Crystal record: Cu3AuTe2 (I4132)

Cu3AuTe2 was modelled from Ag3AuTe2 (I4132) by replacing Ag by Cu.

VASP relaxed the cell in r2SCAN, with PBE PAW potentials (Cu, Te, Au), a 520 eV cutoff, Gaussian smearing of 0.1 eV. A copy was also relaxed with PBEsol (VASP) and the machine-learned potential SevenNet-0.

Computing times, on virtual CPUs of a shared Intel Xeon server
Method | k-points | One run
r2SCAN (VASP) | 5×5×5 | not given
r2SCAN (GPAW) | 5×5×5 | 28 min on 8 CPUs
PBEsol (VASP) | 5×5×5 | not given
r2SCAN+D3(BJ) (VASP) | 5×5×5 | not given
SevenNet-0 | n/a | under 1 s on 1 CPU
One run is the wall time to compute the 24-atom cell from scratch, at fixed geometry with those k-points, plus any analysis of its bands, orbitals and charges, which differs between methods.

A machine-learned potential finds that this structure, once disturbed, distorts and gains at least 39 meV per atom. The density of states is a broadened average over interpolated bands, and can be 20% or more from the value at the Fermi level itself.

Property | r2SCAN | PBEsol | SevenNet-0
Formation energy (eV/atom) | 0.063 | 0.090 | 0.031
Volume per atom (Å³) | 19.41 | 18.53 | 19.96
Density of states within 0.4 eV of E_F (states/eV per atom) | 0.23 | 0.26 | n/a

It has no band gap in r2SCAN, and the states at the Fermi level are mainly Cu d and Te p.

At 0 K, SevenNet-0 finds it unstable, with imaginary vibration at the zone centre (down to 29i cm⁻¹). In r2SCAN it is unstable against its elements.

Cubic, I4132 (No. 214), with a = 9.766 Å
Cu 24f (0, 1/4, 0.357)
Te 16e (0.278, 0.278, 0.278)
Au 8a (0.125, 0.125, 0.125)